Relaxed structures: SnSb2Te4

In SnSb2Te4, one Sn atom in 4 was replaced by Al, Ga or Bi. All runs used one cell of 28 atoms, in which the atoms and the lattice relaxed.

SnSb2Te4 (R-3m), relaxed in optB86b-vdW (VASP):
{"group": "R-3m", "cell": {"a": 4.36, "c": 41.439}, "sites": [["Sb", "6c", 0, 0, 0.4266], ["Sn", "3a", 0, 0, 0], ["Te", "6c", 0, 0, 0.1339], ["Te", "6c", 0, 0, 0.2876]]}

SnSb2Te4 (R-3m), relaxed in rev-vdW-DF2 (CP2K):
{"group": "R-3m", "cell": {"a": 4.426, "c": 41.976}, "sites": [["Sb", "6c", 0, 0, 0.4268], ["Sn", "3a", 0, 0, 0], ["Te", "6c", 0, 0, 0.1337], ["Te", "6c", 0, 0, 0.2876]]}

Al substituting for Sn in SnSb2Te4 (R-3m), 1 in 4, relaxed in r2SCAN+rVV10 (our DFT code):
{"group": "R-3m", "cell": {"a": 8.618, "c": 41.656}, "sites": [["Al", "3a", 0, 0, 0], ["Sb", "6c", 0, 0, 0.4224], ["Sb", "18h", 0.0023, 0.5012, 0.575], ["Sn", "9e", 0, 0.5, 0], ["Te", "6c", 0, 0, 0.1328], ["Te", "6c", 0, 0, 0.2882], ["Te", "18h", 0.0063, 0.5032, 0.1308], ["Te", "18h", 0.0174, 0.5087, 0.7089]]}

Al substituting for Sn in SnSb2Te4 (R-3m), 1 in 4, relaxed in rVV10 (our DFT code):
{"group": "R-3m", "cell": {"a": 8.834, "c": 41.579}, "sites": [["Al", "3a", 0, 0, 0], ["Sb", "6c", 0, 0, 0.4247], ["Sb", "18h", 0.0018, 0.5009, 0.573], ["Sn", "9e", 0, 0.5, 0], ["Te", "6c", 0, 0, 0.1353], ["Te", "6c", 0, 0, 0.2871], ["Te", "18h", 0.0041, 0.5021, 0.1333], ["Te", "18h", 0.017, 0.5085, 0.7099]]}

Al substituting for Sn in SnSb2Te4 (R-3m), 1 in 4, relaxed in rev-vdW-DF2 (CP2K):
{"group": "R-3m", "cell": {"a": 8.799, "c": 41.624}, "sites": [["Al", "3a", 0, 0, 0], ["Sb", "6c", 0, 0, 0.4236], ["Sb", "18h", 0.0019, 0.501, 0.5731], ["Sn", "9e", 0, 0.5, 0], ["Te", "6c", 0, 0, 0.1356], ["Te", "6c", 0, 0, 0.2871], ["Te", "18h", 0.0055, 0.5028, 0.1332], ["Te", "18h", 0.0188, 0.5094, 0.7096]]}

Ga substituting for Sn in SnSb2Te4 (R-3m), 1 in 4, relaxed in r2SCAN+rVV10 (our DFT code):
{"group": "R-3m", "cell": {"a": 8.601, "c": 41.678}, "sites": [["Ga", "3a", 0, 0, 0], ["Sb", "6c", 0, 0, 0.4216], ["Sb", "18h", 0.0003, 0.5001, 0.5739], ["Sn", "9e", 0, 0.5, 0], ["Te", "6c", 0, 0, 0.1333], ["Te", "6c", 0, 0, 0.2882], ["Te", "18h", 0.0039, 0.5019, 0.1318], ["Te", "18h", 0.0069, 0.5035, 0.7104]]}

Ga substituting for Sn in SnSb2Te4 (R-3m), 1 in 4, relaxed in rVV10 (our DFT code):
{"group": "R-3m", "cell": {"a": 8.813, "c": 41.817}, "sites": [["Ga", "3a", 0, 0, 0], ["Sb", "6c", 0, 0, 0.4233], ["Sb", "18h", 0.0001, 0.5, 0.4278], ["Sn", "9e", 0, 0.5, 0], ["Te", "6c", 0, 0, 0.1353], ["Te", "6c", 0, 0, 0.2874], ["Te", "18h", 0.003, 0.5015, 0.134], ["Te", "18h", 0.0043, 0.5022, 0.7117]]}

Ga substituting for Sn in SnSb2Te4 (R-3m), 1 in 4, relaxed in rev-vdW-DF2 (CP2K):
{"group": "R-3m", "cell": {"a": 8.784, "c": 41.812}, "sites": [["Ga", "3a", 0, 0, 0], ["Sb", "6c", 0, 0, 0.4228], ["Sb", "18h", 0.0003, 0.5001, 0.5723], ["Sn", "9e", 0, 0.5, 0], ["Te", "6c", 0, 0, 0.1355], ["Te", "6c", 0, 0, 0.2873], ["Te", "18h", 0.0041, 0.502, 0.1339], ["Te", "18h", 0.0067, 0.5033, 0.7114]]}

Bi substituting for Sn in SnSb2Te4 (R-3m), 1 in 4, relaxed in r2SCAN+rVV10 (our DFT code):
{"group": "R-3m", "cell": {"a": 8.743, "c": 41.492}, "sites": [["Bi", "3a", 0, 0, 0], ["Sb", "6c", 0, 0, 0.4271], ["Sb", "18h", 0.0003, 0.5001, 0.4253], ["Sn", "9e", 0, 0.5, 0], ["Te", "6c", 0, 0, 0.1315], ["Te", "6c", 0, 0, 0.2885], ["Te", "18h", 0.0017, 0.5009, 0.8684], ["Te", "18h", 0.0027, 0.5013, 0.2884]]}

Bi substituting for Sn in SnSb2Te4 (R-3m), 1 in 4, relaxed in rVV10 (our DFT code):
{"group": "R-3m", "cell": {"a": 8.947, "c": 41.449}, "sites": [["Bi", "3a", 0, 0, 0], ["Sb", "6c", 0, 0, 0.4296], ["Sb", "18h", 0.0001, 0.5001, 0.4273], ["Sn", "9e", 0, 0.5, 0], ["Te", "6c", 0, 0, 0.1341], ["Te", "6c", 0, 0, 0.2874], ["Te", "18h", 0.0011, 0.5006, 0.2875], ["Te", "18h", 0.0015, 0.5008, 0.8656]]}

Bi substituting for Sn in SnSb2Te4 (R-3m), 1 in 4, relaxed in optB86b-vdW (VASP):
{"group": "R-3m", "cell": {"a": 8.798, "c": 40.879}, "sites": [["Bi", "3a", 0, 0, 0], ["Sb", "6c", 0, 0, 0.4288], ["Sb", "18h", 0.0004, 0.5002, 0.4269], ["Sn", "9e", 0, 0.5, 0], ["Te", "6c", 0, 0, 0.1342], ["Te", "6c", 0, 0, 0.2875], ["Te", "18h", 0.002, 0.501, 0.8655], ["Te", "18h", 0.0022, 0.5011, 0.2875]]}

Bi substituting for Sn in SnSb2Te4 (R-3m), 1 in 4, relaxed in rev-vdW-DF2 (CP2K):
{"group": "R-3m", "cell": {"a": 8.926, "c": 41.478}, "sites": [["Bi", "3a", 0, 0, 0], ["Sb", "6c", 0, 0, 0.4292], ["Sb", "18h", 0.0001, 0.5, 0.427], ["Sn", "9e", 0, 0.5, 0], ["Te", "6c", 0, 0, 0.134], ["Te", "6c", 0, 0, 0.2874], ["Te", "18h", 0.0013, 0.5007, 0.2875], ["Te", "18h", 0.0018, 0.5009, 0.8657]]}
